Relaxed structures: In3GaSe4

Sheets with different numbers of (001) layers were taken from layered In3GaSe4, stacked as in the bulk. Indices refer to the conventional cell of the ordered crystal (Pm). On the hexagonal axes of the simpler crystal in which Ga and In aren't told apart, (001) is of the type {0001}. Each sheet stands free in vacuum, and its atoms and in-plane lattice relaxed.

In3GaSe4 (Pm), relaxed in optB88-vdW (SIESTA):
{"group": "Pm", "cell": {"a": 7.04, "b": 4.059, "c": 8.721, "beta": 105.79}, "sites": [["Ga", "1a", 0.0047, 0, 0.0011], ["In", "1a", 0.896, 0, 0.6818], ["In", "1b", 0.3852, 0.5, 0.6613], ["In", "1b", 0.4956, 0.5, 0.9961], ["Se", "1a", 0.1624, 0, 0.5093], ["Se", "1a", 0.3694, 0, 0.1495], ["Se", "1b", 0.6784, 0.5, 0.519], ["Se", "1b", 0.8929, 0.5, 0.1358]]}

A sheet of In3GaSe4 (Pm), 1 layer, relaxed in optB88-vdW (SIESTA):
8
Lattice="4.036 0 0 0 7.002 0 0 0 18.3233" pbc="T T F"
Se 0 2.238 6.458
Se 2.018 5.931 6.585
Ga 0 0.039 7.72
In 2.018 3.476 7.767
In 0 0.027 10.397
In 2.018 3.491 10.571
Se 2.018 5.883 11.766
Se 0 2.296 11.867

A sheet of In3GaSe4 (Pm), 2 layers, relaxed in optB88-vdW (SIESTA):
16
Lattice="4.0455 0 0 0 7.0187 0 0 0 26.5181" pbc="T T F"
Se 0 2.255 6.358
Se 2.023 5.956 6.472
Ga 0 0.045 7.604
In 2.023 3.499 7.659
In 0 0.028 10.283
In 2.023 3.512 10.465
Se 0 2.303 11.742
Se 2.023 5.909 11.66
Se 0 4.604 14.768
Se 2.023 1.29 14.895
Ga 0 2.399 16.03
In 2.023 5.848 16.067
In 0 2.388 18.709
In 2.023 5.861 18.873
Se 2.023 1.237 20.071
Se 0 4.666 20.167
